Crystal record: KCuCoF5 (Imma)

The starting structure is that of CsPdNiF5 (Imma), with Ni replaced by Co, Cs replaced by K, and Pd replaced by Cu.

VASP relaxed the atoms and the lattice in PBE+U, with PBE PAW potentials (F, K_sv, Co, Cu), a 520 eV cutoff, Gaussian smearing of 0.05 eV, U = 3.32 eV on Co d and 5×5×5 k-points along the computed cell's own vectors. r2SCAN was run once at that geometry, with no U, from the same starting spins. The spins are collinear and spin–orbit coupling is left out, so no moment has an orbital part. An atom's moment is the part within a sphere round it, so the atoms' moments needn't add up to the cell's. In a test, such moments on V to Ni lay typically 0.2 to 0.4 μB from measured ordered moments. In a test, a search of spin orders like the one below ended with antiparallel spins for three in four known antiferromagnets, and with parallel ones for seven in eight ferromagnets.

Computing times, on virtual CPUs of a shared Intel Xeon server
Method | k-points | Work | Runs | Total CPU time
PBE+U (VASP) | 5×5×5 | 1 cell of 16 atoms, relaxed | 21 | 64 h
r2SCAN (VASP) | 5×5×5 | 1 cell of 16 atoms, fixed geometry | 1 | 5.5 h
A total includes any relaxation, mostly from another method's geometry, and further runs for band edges, spin states, other properties or references, whose cells and meshes can differ.

The PBE+U formation energy is against the pure elements, each relaxed by the same method but with no U on Co. It includes the fitted corrections of Wang et al. (2021) that the Materials Project uses: −0.462 eV for each F and −1.638 eV for each Co. In a test on known compounds, such values lay typically 0.05 eV per atom from measured enthalpies, and over 0.18 in one case of ten. It doesn't show whether the crystal is stable against other compounds.

The crystal is orthorhombic (Imma). Its 16-atom cell in extended XYZ format, in Å:
16
Lattice="-3.0723 3.7021 5.2469 3.0723 -3.7021 5.2469 3.0723 3.7021 -5.2469" pbc="T T T"
F 1.542 4.213 3.972
F 4.614 -0.511 1.275
F 1.53 4.213 1.275
F 1.53 3.191 -1.275
F 1.53 -0.511 1.275
F -1.542 4.213 3.972
F 0 1.851 0.82
F 3.072 1.851 4.427
F 1.542 0.511 6.522
F 1.542 -0.511 3.972
K 3.072 1.851 1.029
K 0 1.851 4.218
Co 0 3.702 0
Co 0 0 0
Cu 1.536 1.851 -2.623
Cu 1.536 -1.851 2.623

Spin moments in μB, in the same order of atoms:
PBE+U: −0.05 −0.05 −0.05 −0.05 −0.05 −0.05 0.05 0.05 −0.05 −0.05 0.00 0.00 2.75 2.75 −0.64 −0.64
r2SCAN: 0.05 0.05 0.05 0.05 0.05 0.05 0.10 0.10 0.05 0.05 0.00 0.00 2.89 2.89 −0.01 −0.01

Property | Method and value
Net spin moment of the 16-atom cell | PBE+U gives 4.00 μB, r2SCAN gives 6.47 μB
Formation energy | PBE+U gives −2.361 eV/atom
Volume | PBE+U gives 14.92 Å³ per atom

In PBE+U the state given has antiparallel spins that don't cancel, and a gap at the computed k-points. Its spins started with sizes of 4 μB on Co and 1 μB on Cu. The crystal was first relaxed from a start with parallel spins, and two other patterns of signs were then tried at that geometry. The lower lay 21 meV per atom of Co or Cu below the first state, so it was relaxed in its turn and is the one given. The first had parallel spins, with a net moment of 8.00 μB for this cell. An order that wasn't tried may lie lower. The relaxation kept the symmetry of the atoms and their starting spins. Any distortions of under 0.02 Å were then averaged out. r2SCAN reached another spin state than PBE+U did.